Relaxed structures: GaAl4As3Sb2

In GaAl4As3Sb2, one Sb atom in 6 (site 1 of 2) was replaced by Si or Sn. All runs used one cell of 30 atoms, in which the atoms and the lattice relaxed.

GaAl4As3Sb2 (Cm), relaxed in r2SCAN (VASP):
{"group": "Cm", "cell": {"a": 7.198, "b": 4.156, "c": 17.174, "beta": 98.02}, "sites": [["Al", "2a", 0.1036, 0.5, 0.8107], ["Al", "2a", 0.1981, 0, 0.5949], ["Al", "2a", 0.3021, 0.5, 0.4058], ["Al", "2a", 0.3964, 0, 0.1896], ["As", "2a", 0.0483, 0, 0.1455], ["As", "2a", 0.1519, 0.5, 0.9549], ["As", "2a", 0.3499, 0.5, 0.5505], ["Ga", "2a", 0.0004, 0, 0.0004], ["Sb", "2a", 0.2505, 0, 0.7514], ["Sb", "2a", 0.4489, 0, 0.3463]]}

GaAl4As3Sb2 (Cm), relaxed in PBEsol (VASP):
{"group": "Cm", "cell": {"a": 7.19, "b": 4.152, "c": 17.159, "beta": 98.02}, "sites": [["Al", "2a", 0.1037, 0.5, 0.8109], ["Al", "2a", 0.198, 0, 0.5948], ["Al", "2a", 0.3022, 0.5, 0.4057], ["Al", "2a", 0.3962, 0, 0.1895], ["As", "2a", 0.0481, 0, 0.1454], ["As", "2a", 0.152, 0.5, 0.9554], ["As", "2a", 0.3499, 0.5, 0.5506], ["Ga", "2a", 0.0003, 0, 0.0004], ["Sb", "2a", 0.2505, 0, 0.7513], ["Sb", "2a", 0.449, 0, 0.346]]}

Si substituting for Sb (site 1 of 2) in GaAl4As3Sb2 (Cm), 1 in 6, spin-polarized, relaxed in r2SCAN (VASP):
30
Lattice="-0.0025 -7.1205 -0.0014 -6.1627 3.558 0.0027 2.0599 -1.1893 -17.0465" pbc="T T T"
As 0.003 -4.746 -14.6
As -2.053 -1.192 -14.599
As -4.11 2.373 -14.594
Al -4.107 -2.376 -13.842
Al 0.001 -2.376 -13.843
Al -2.05 1.184 -13.849
Sb -4.104 -2.373 -11.161
Sb 0 -2.38 -11.162
Sb -2.043 1.18 -11.166
Al -2.056 -3.57 -10.05
Al -4.102 0.003 -10.049
Al 0.013 -0.008 -10.05
As -2.068 -3.572 -7.617
As -4.106 0.014 -7.616
As 0.018 -0.011 -7.617
Al 0.003 -4.749 -6.864
Al -2.051 -1.19 -6.862
Al -4.103 2.369 -6.706
Si -4.112 2.374 -4.26
Sb -0.004 -4.747 -4.212
Sb -2.056 -1.186 -4.21
Al -4.104 -2.552 -3.281
Al 0.156 -2.291 -3.282
Al -2.202 1.271 -3.281
As -4.113 -2.379 -0.816
As 0.001 -2.369 -0.818
As -2.062 1.191 -0.815
Ga -2.059 -3.56 -0.034
Ga -4.112 0.001 -0.032
Ga 0 0 -0.032

Si substituting for Sb (site 1 of 2) in GaAl4As3Sb2 (Cm), 1 in 6, spin-polarized, relaxed in PBEsol (VASP):
30
Lattice="-0.0023 -7.1103 -0.002 -6.1542 3.5531 0.0039 2.0595 -1.1891 -17.0391" pbc="T T T"
As 0.005 -4.74 -14.6
As -2.049 -1.192 -14.598
As -4.102 2.369 -14.593
Al -4.1 -2.373 -13.835
Al 0.003 -2.373 -13.837
Al -2.046 1.181 -13.844
Sb -4.097 -2.37 -11.161
Sb 0.002 -2.377 -11.163
Sb -2.039 1.177 -11.167
Al -2.051 -3.566 -10.045
Al -4.094 0.002 -10.043
Al 0.014 -0.008 -10.044
As -2.064 -3.568 -7.608
As -4.099 0.015 -7.606
As 0.021 -0.012 -7.608
Al 0.005 -4.744 -6.854
Al -2.046 -1.189 -6.852
Al -4.096 2.365 -6.703
Si -4.106 2.37 -4.263
Sb -0.003 -4.741 -4.205
Sb -2.052 -1.184 -4.203
Al -4.098 -2.551 -3.278
Al 0.158 -2.286 -3.28
Al -2.202 1.271 -3.278
As -4.107 -2.373 -0.813
As -0.001 -2.367 -0.815
As -2.057 1.188 -0.812
Ga -2.058 -3.556 -0.036
Ga -4.106 0.003 -0.034
Ga 0.002 -0.001 -0.035

Sn substituting for Sb (site 1 of 2) in GaAl4As3Sb2 (Cm), 1 in 6, spin-polarized, relaxed in r2SCAN (VASP):
30
Lattice="-0.0125 -7.1748 0.001 -6.1948 3.5766 -0.002 2.0609 -1.1899 -17.1404" pbc="T T T"
Ga -0.017 -4.782 -17.111
Ga -2.075 -1.192 -17.112
Ga -4.128 2.383 -17.121
As -4.135 2.387 -14.652
As -0.017 -4.78 -14.641
As -2.076 -1.193 -14.642
Al -4.143 -2.398 -13.895
Al -0.007 -2.387 -13.894
Al -2.072 1.196 -13.888
Sb -4.143 -2.403 -11.227
Sb -0.003 -2.385 -11.226
Sb -2.076 1.199 -11.222
Al -2.059 -3.588 -10.182
Al -4.13 -0.021 -10.183
Al -0.002 0.001 -10.182
As -2.071 -3.585 -7.731
As -4.139 -0.012 -7.732
As -0.009 0.005 -7.731
Al -0.01 -4.783 -6.957
Al -2.07 -1.198 -6.958
Al -4.13 2.384 -6.952
Sb -0.015 -4.787 -4.266
Sb -2.069 -1.192 -4.267
Sn -4.138 2.389 -4.33
Al -4.128 -2.44 -3.209
Al 0.036 -2.38 -3.208
Al -2.097 1.211 -3.203
As -4.138 -2.388 -0.756
As -0.014 -2.397 -0.755
As -2.061 1.19 -0.751

Sn substituting for Sb (site 1 of 2) in GaAl4As3Sb2 (Cm), 1 in 6, spin-polarized, relaxed in PBEsol (VASP):
30
Lattice="-0.0084 -7.1617 -0.0002 -6.1896 3.5736 0.0004 2.0641 -1.1917 -17.1277" pbc="T T T"
Ga -0.013 -4.776 -17.099
Ga -2.068 -1.189 -17.099
Ga -4.12 2.379 -17.108
As -0.012 -4.774 -14.633
As -2.07 -1.191 -14.633
As -4.128 2.383 -14.643
Al -4.134 -2.394 -13.884
Al -0.002 -2.385 -13.885
Al -2.067 1.194 -13.877
Sb -4.13 -2.403 -11.223
Sb 0.008 -2.383 -11.223
Sb -2.069 1.195 -11.217
Al -2.052 -3.579 -10.174
Al -4.125 -0.022 -10.174
Al -0.003 0.002 -10.173
As -2.063 -3.579 -7.721
As -4.13 -0.012 -7.721
As -0.004 0.002 -7.721
Al -0.004 -4.776 -6.946
Al -2.064 -1.196 -6.945
Al -4.122 2.38 -6.948
Sb -0.011 -4.78 -4.262
Sb -2.064 -1.189 -4.262
Sn -4.134 2.387 -4.332
Al -4.12 -2.438 -3.205
Al 0.043 -2.375 -3.206
Al -2.1 1.212 -3.201
As -4.133 -2.379 -0.749
As -0.015 -2.392 -0.749
As -2.06 1.19 -0.746
